Relaxed structures: CoFe

A uniaxial stress strained CoFe along [100]. Positive strain is tensile. Indices refer to the conventional cell of the ordered crystal (Cm). On the cubic axes of the simpler crystal in which Fe and Co aren't told apart, [100] is of the type <310>. The atoms and the rest of the lattice relaxed, so that the only stress is the imposed one.

CoFe (Cm), spin-polarized, relaxed in PBEsol (VASP):
{"group": "Cm", "cell": {"a": 8.852, "b": 2.787, "c": 5.592, "beta": 108.4}, "sites": [["Co", "2a", 0.1679, 0.5, 0.3336], ["Co", "2a", 0.1681, 0.5, 0.8342], ["Co", "2a", 0.4967, 0.5, 0.4986], ["Fe", "2a", 0.0014, 0, 0.0005], ["Fe", "2a", 0.3326, 0, 0.6661], ["Fe", "2a", 0.3332, 0, 0.167]]}

CoFe (Cm), +0.8% uniaxial strain along [100], spin-polarized, relaxed in PBEsol (VASP):
{"group": "Cm", "cell": {"a": 8.922, "b": 2.778, "c": 5.58, "beta": 108.38}, "sites": [["Co", "2a", 0.0034, 0, 0.5015], ["Co", "2a", 0.3318, 0, 0.1659], ["Co", "2a", 0.3321, 0, 0.6662], ["Fe", "2a", 0.167, 0.5, 0.8332], ["Fe", "2a", 0.1673, 0.5, 0.3338], ["Fe", "2a", 0.4985, 0.5, 0.9994]]}

CoFe (Cm), +1.6% uniaxial strain along [100], spin-polarized, relaxed in PBEsol (VASP):
{"group": "Cm", "cell": {"a": 8.993, "b": 2.768, "c": 5.567, "beta": 108.37}, "sites": [["Co", "2a", 0.0034, 0, 0.5017], ["Co", "2a", 0.3317, 0, 0.166], ["Co", "2a", 0.332, 0, 0.666], ["Fe", "2a", 0.1672, 0.5, 0.8333], ["Fe", "2a", 0.1672, 0.5, 0.3337], ["Fe", "2a", 0.4985, 0.5, 0.9994]]}

CoFe (Cm), +2.4% uniaxial strain along [100], spin-polarized, relaxed in PBEsol (VASP):
{"group": "Cm", "cell": {"a": 9.064, "b": 2.759, "c": 5.555, "beta": 108.35}, "sites": [["Co", "2a", 0.0035, 0, 0.5019], ["Co", "2a", 0.3317, 0, 0.1661], ["Co", "2a", 0.3319, 0, 0.6658], ["Fe", "2a", 0.1671, 0.5, 0.3335], ["Fe", "2a", 0.1674, 0.5, 0.8334], ["Fe", "2a", 0.4984, 0.5, 0.9993]]}

CoFe (Cm), +2.4% uniaxial strain along [100], other dimensions held, spin-polarized, relaxed in PBEsol (VASP):
{"group": "Cm", "cell": {"a": 9.064, "b": 2.787, "c": 5.605, "beta": 108.81}, "sites": [["Co", "2a", 0.0034, 0, 0.5017], ["Co", "2a", 0.3318, 0, 0.1659], ["Co", "2a", 0.332, 0, 0.6661], ["Fe", "2a", 0.1672, 0.5, 0.8331], ["Fe", "2a", 0.1673, 0.5, 0.3337], ["Fe", "2a", 0.4983, 0.5, 0.9994]]}
